Relaxed structures: Ga3AlAs2Sb2

Biaxial strain was applied to Ga3AlAs2Sb2 in the (11-20) plane. Positive strain is tensile. Indices refer to the conventional cell of the ordered crystal (P3m1). The atoms and the rest of the lattice relaxed, so that the only stress is the imposed one.

Ga3AlAs2Sb2 (P3m1), relaxed in PBEsol (our DFT code):
{"group": "P3m1", "cell": {"a": 4.157, "c": 13.676}, "sites": [["Al", "1a", 0, 0, 0.2496], ["As", "1a", 0, 0, 0.4306], ["As", "1c", "2/3", "1/3", 0.1948], ["Ga", "1a", 0, 0, 0.7507], ["Ga", "1c", "2/3", "1/3", 0.0149], ["Ga", "1c", "2/3", "1/3", 0.4858], ["Sb", "1a", 0, 0, 0.9433], ["Sb", "1c", "2/3", "1/3", 0.68]]}

Ga3AlAs2Sb2 (P3m1), relaxed in optPBE-vdW (VASP):
{"group": "P3m1", "cell": {"a": 4.233, "c": 13.961}, "sites": [["Al", "1a", 0, 0, 0.2498], ["As", "1a", 0, 0, 0.4295], ["As", "1c", "2/3", "1/3", 0.1952], ["Ga", "1a", 0, 0, 0.7508], ["Ga", "1c", "2/3", "1/3", 0.0152], ["Ga", "1c", "2/3", "1/3", 0.4858], ["Sb", "1a", 0, 0, 0.9435], ["Sb", "1c", "2/3", "1/3", 0.68]]}

Ga3AlAs2Sb2 (P3m1), -1% biaxial strain in the (11-20) plane, relaxed in PBEsol (our DFT code):
{"group": "Cm", "cell": {"a": 7.128, "b": 4.188, "c": 13.539, "beta": 90.0}, "sites": [["Al", "2a", 0.4986, 0.5, 0.2493], ["As", "2a", 0.0023, 0, 0.4311], ["As", "2a", 0.1634, 0.5, 0.1954], ["Ga", "2a", 0.0016, 0, 0.7504], ["Ga", "2a", 0.1658, 0.5, 0.0148], ["Ga", "2a", 0.1674, 0.5, 0.4852], ["Sb", "2a", 0.0022, 0, 0.9435], ["Sb", "2a", 0.1654, 0.5, 0.68]]}

Ga3AlAs2Sb2 (P3m1), -1% biaxial strain in the (11-20) plane, relaxed in optPBE-vdW (VASP):
{"group": "Cm", "cell": {"a": 7.258, "b": 4.262, "c": 13.823, "beta": 90.0}, "sites": [["Al", "2a", 0.4987, 0.5, 0.2496], ["As", "2a", 0.002, 0, 0.43], ["As", "2a", 0.1638, 0.5, 0.1956], ["Ga", "2a", 0.0014, 0, 0.7505], ["Ga", "2a", 0.166, 0.5, 0.015], ["Ga", "2a", 0.1673, 0.5, 0.4854], ["Sb", "2a", 0.0022, 0, 0.9437], ["Sb", "2a", 0.1654, 0.5, 0.6801]]}

Ga3AlAs2Sb2 (P3m1), -1% biaxial strain in the (11-20) plane, relaxed in r2SCAN (our DFT code):
{"group": "Cm", "cell": {"a": 7.143, "b": 4.192, "c": 13.589, "beta": 90.0}, "sites": [["Al", "2a", 0.4993, 0.5, 0.2493], ["As", "2a", 0.0019, 0, 0.4304], ["As", "2a", 0.1644, 0.5, 0.195], ["Ga", "2a", 0.0007, 0, 0.7505], ["Ga", "2a", 0.1661, 0.5, 0.0146], ["Ga", "2a", 0.1673, 0.5, 0.4859], ["Sb", "2a", 0.0019, 0, 0.9436], ["Sb", "2a", 0.1651, 0.5, 0.6804]]}

Ga3AlAs2Sb2 (P3m1), -2% biaxial strain in the (11-20) plane, relaxed in PBEsol (our DFT code):
{"group": "Cm", "cell": {"a": 7.056, "b": 4.219, "c": 13.402, "beta": 90.0}, "sites": [["Al", "2a", 0.4971, 0.5, 0.249], ["As", "2a", 0.0059, 0, 0.4315], ["As", "2a", 0.16, 0.5, 0.196], ["Ga", "2a", 0.0005, 0, 0.75], ["Ga", "2a", 0.1666, 0.5, 0.0147], ["Ga", "2a", 0.1693, 0.5, 0.4847], ["Sb", "2a", 0.0053, 0, 0.9438], ["Sb", "2a", 0.162, 0.5, 0.6802]]}

Ga3AlAs2Sb2 (P3m1), -2% biaxial strain in the (11-20) plane, relaxed in optPBE-vdW (VASP):
{"group": "Cm", "cell": {"a": 7.184, "b": 4.289, "c": 13.683, "beta": 90.0}, "sites": [["Al", "2a", 0.4976, 0.5, 0.2493], ["As", "2a", 0.0052, 0, 0.4304], ["As", "2a", 0.161, 0.5, 0.1961], ["Ga", "2a", 0.0006, 0, 0.7502], ["Ga", "2a", 0.1663, 0.5, 0.0149], ["Ga", "2a", 0.1689, 0.5, 0.485], ["Sb", "2a", 0.0047, 0, 0.9439], ["Sb", "2a", 0.1624, 0.5, 0.6802]]}

Ga3AlAs2Sb2 (P3m1), -2% biaxial strain in the (11-20) plane, relaxed in r2SCAN (our DFT code):
{"group": "Cm", "cell": {"a": 7.071, "b": 4.219, "c": 13.452, "beta": 90.0}, "sites": [["Al", "2a", 0.4982, 0.5, 0.249], ["As", "2a", 0.0046, 0, 0.4308], ["As", "2a", 0.1616, 0.5, 0.1955], ["Ga", "2a", 0.0005, 0, 0.7501], ["Ga", "2a", 0.1663, 0.5, 0.0144], ["Ga", "2a", 0.1685, 0.5, 0.4855], ["Sb", "2a", 0.0043, 0, 0.9438], ["Sb", "2a", 0.1626, 0.5, 0.6805]]}

Ga3AlAs2Sb2 (P3m1), -3% biaxial strain in the (11-20) plane, relaxed in PBEsol (our DFT code):
{"group": "Cm", "cell": {"a": 6.984, "b": 4.252, "c": 13.265, "beta": 90.0}, "sites": [["Al", "2a", 0.4947, 0.5, 0.2486], ["As", "2a", 0.0107, 0, 0.4318], ["As", "2a", 0.1553, 0.5, 0.1967], ["Ga", "2a", 0.169, 0.5, 0.0145], ["Ga", "2a", 0.1721, 0.5, 0.4842], ["Ga", "2a", 0.4978, 0.5, 0.7495], ["Sb", "2a", 0.0103, 0, 0.9441], ["Sb", "2a", 0.1567, 0.5, 0.6803]]}

Ga3AlAs2Sb2 (P3m1), -3% biaxial strain in the (11-20) plane, relaxed in optPBE-vdW (VASP):
{"group": "Cm", "cell": {"a": 7.111, "b": 4.321, "c": 13.543, "beta": 90.0}, "sites": [["Al", "2a", 0.4958, 0.5, 0.2489], ["As", "2a", 0.0092, 0, 0.4308], ["As", "2a", 0.1572, 0.5, 0.1967], ["Ga", "2a", 0.168, 0.5, 0.0146], ["Ga", "2a", 0.1711, 0.5, 0.4846], ["Ga", "2a", 0.4985, 0.5, 0.7498], ["Sb", "2a", 0.0088, 0, 0.9441], ["Sb", "2a", 0.158, 0.5, 0.6803]]}

Ga3AlAs2Sb2 (P3m1), -3% biaxial strain in the (11-20) plane, relaxed in r2SCAN (our DFT code):
{"group": "Cm", "cell": {"a": 6.999, "b": 4.25, "c": 13.314, "beta": 90.0}, "sites": [["Al", "2a", 0.4965, 0.5, 0.2487], ["As", "2a", 0.0082, 0, 0.4312], ["As", "2a", 0.1578, 0.5, 0.1961], ["Ga", "2a", 0.1673, 0.5, 0.0143], ["Ga", "2a", 0.1703, 0.5, 0.4851], ["Ga", "2a", 0.4996, 0.5, 0.7497], ["Sb", "2a", 0.0077, 0, 0.944], ["Sb", "2a", 0.1592, 0.5, 0.6807]]}

Ga3AlAs2Sb2 (P3m1), -3% biaxial strain in the (11-20) plane, relaxed in LDA (CP2K):
{"group": "Cm", "cell": {"a": 6.93, "b": 4.217, "c": 13.167, "beta": 90.0}, "sites": [["Al", "2a", 0.4955, 0.5, 0.2488], ["As", "2a", 0.0102, 0, 0.4317], ["As", "2a", 0.1563, 0.5, 0.1967], ["Ga", "2a", 0.1679, 0.5, 0.0141], ["Ga", "2a", 0.1716, 0.5, 0.4846], ["Ga", "2a", 0.4985, 0.5, 0.7494], ["Sb", "2a", 0.009, 0, 0.944], ["Sb", "2a", 0.1577, 0.5, 0.6805]]}

Ga3AlAs2Sb2 (P3m1), -3% biaxial strain in the (11-20) plane, other dimensions held, relaxed in PBEsol (our DFT code):
{"group": "Cm", "cell": {"a": 6.984, "b": 4.157, "c": 13.265, "beta": 90.0}, "sites": [["Al", "2a", 0.4967, 0.5, 0.249], ["As", "2a", 0.0058, 0, 0.4316], ["As", "2a", 0.1597, 0.5, 0.1964], ["Ga", "2a", 0.1676, 0.5, 0.0151], ["Ga", "2a", 0.1694, 0.5, 0.4844], ["Ga", "2a", 0.4998, 0.5, 0.7501], ["Sb", "2a", 0.0059, 0, 0.9436], ["Sb", "2a", 0.1617, 0.5, 0.6796]]}

Ga3AlAs2Sb2 (P3m1), -3% biaxial strain in the (11-20) plane, other dimensions held, relaxed in optPBE-vdW (VASP):
{"group": "Cm", "cell": {"a": 7.111, "b": 4.233, "c": 13.543, "beta": 90.0}, "sites": [["Al", "2a", 0.4974, 0.5, 0.2492], ["As", "2a", 0.0052, 0, 0.4305], ["As", "2a", 0.1608, 0.5, 0.1964], ["Ga", "2a", 0.0002, 0, 0.7502], ["Ga", "2a", 0.1669, 0.5, 0.0151], ["Ga", "2a", 0.169, 0.5, 0.4848], ["Sb", "2a", 0.005, 0, 0.9437], ["Sb", "2a", 0.1622, 0.5, 0.6798]]}

Ga3AlAs2Sb2 (P3m1), -3% biaxial strain in the (11-20) plane, other dimensions held, relaxed in r2SCAN (our DFT code):
{"group": "Cm", "cell": {"a": 6.999, "b": 4.166, "c": 13.314, "beta": 90.0}, "sites": [["Al", "2a", 0.4983, 0.5, 0.2489], ["As", "2a", 0.0046, 0, 0.4309], ["As", "2a", 0.1616, 0.5, 0.1959], ["Ga", "2a", 0.0003, 0, 0.7502], ["Ga", "2a", 0.1666, 0.5, 0.0147], ["Ga", "2a", 0.1684, 0.5, 0.4853], ["Sb", "2a", 0.0043, 0, 0.9436], ["Sb", "2a", 0.1626, 0.5, 0.6801]]}
